Relaxed structures: Ta3Mo5

In Ta3Mo5, every Ta atom was replaced by Ti, Nb or W. Each began in the structure of Ta3Mo5, and the atoms and the lattice relaxed within its symmetry.

Ta3Mo5 (P4mm), relaxed in PBEsol:
{"group": "P4mm", "cell": {"a": 3.172, "c": 12.806}, "sites": [["Mo", "1a", 0, 0, 0.5103], ["Mo", "1a", 0, 0, 0.7532], ["Mo", "1b", 0.5, 0.5, 0.1247], ["Mo", "1b", 0.5, 0.5, 0.629], ["Mo", "1b", 0.5, 0.5, 0.8707], ["Ta", "1a", 0, 0, 0], ["Ta", "1a", 0, 0, 0.2482], ["Ta", "1b", 0.5, 0.5, 0.3841]]}

Ti3Mo5 (P4mm), relaxed in PBEsol:
{"group": "P4mm", "cell": {"a": 3.134, "c": 12.627}, "sites": [["Mo", "1a", 0, 0, 0.5078], ["Mo", "1a", 0, 0, 0.7562], ["Mo", "1b", 0.5, 0.5, 0.1281], ["Mo", "1b", 0.5, 0.5, 0.6271], ["Mo", "1b", 0.5, 0.5, 0.8729], ["Ti", "1a", 0, 0, 0.0025], ["Ti", "1a", 0, 0, 0.2407], ["Ti", "1b", 0.5, 0.5, 0.385]]}

Nb3Mo5 (P4mm), relaxed in PBEsol:
{"group": "P4mm", "cell": {"a": 3.171, "c": 12.789}, "sites": [["Mo", "1a", 0, 0, 0.5096], ["Mo", "1a", 0, 0, 0.753], ["Mo", "1b", 0.5, 0.5, 0.1251], ["Mo", "1b", 0.5, 0.5, 0.629], ["Mo", "1b", 0.5, 0.5, 0.8712], ["Nb", "1a", 0, 0, 0.2489], ["Nb", "1a", 0, 0, 0], ["Nb", "1b", 0.5, 0.5, 0.3834]]}

W3Mo5 (P4mm), relaxed in PBEsol:
{"group": "P4mm", "cell": {"a": 3.138, "c": 12.557}, "sites": [["Mo", "1a", 0, 0, 0.5034], ["Mo", "1a", 0, 0, 0.7521], ["Mo", "1b", 0.5, 0.5, 0.1271], ["Mo", "1b", 0.5, 0.5, 0.6282], ["Mo", "1b", 0.5, 0.5, 0.877], ["W", "1a", 0, 0, 0.0018], ["W", "1a", 0, 0, 0.2523], ["W", "1b", 0.5, 0.5, 0.3783]]}

W3Mo5 (P4mm), held on the lattice of Ta3Mo5, relaxed in r2SCAN:
{"group": "P4mm", "cell": {"a": 3.191, "c": 12.915}, "sites": [["Mo", "1a", 0, 0, 0.5027], ["Mo", "1a", 0, 0, 0.7521], ["Mo", "1b", 0.5, 0.5, 0.1274], ["Mo", "1b", 0.5, 0.5, 0.628], ["Mo", "1b", 0.5, 0.5, 0.8777], ["W", "1a", 0, 0, 0.0022], ["W", "1a", 0, 0, 0.2524], ["W", "1b", 0.5, 0.5, 0.3777]]}

W3Mo5 (P4mm), held on the lattice of Ta3Mo5, relaxed in PBEsol:
{"group": "P4mm", "cell": {"a": 3.172, "c": 12.806}, "sites": [["Mo", "1a", 0, 0, 0.5031], ["Mo", "1a", 0, 0, 0.7521], ["Mo", "1b", 0.5, 0.5, 0.1272], ["Mo", "1b", 0.5, 0.5, 0.6281], ["Mo", "1b", 0.5, 0.5, 0.8774], ["W", "1a", 0, 0, 0.002], ["W", "1a", 0, 0, 0.2524], ["W", "1b", 0.5, 0.5, 0.378]]}
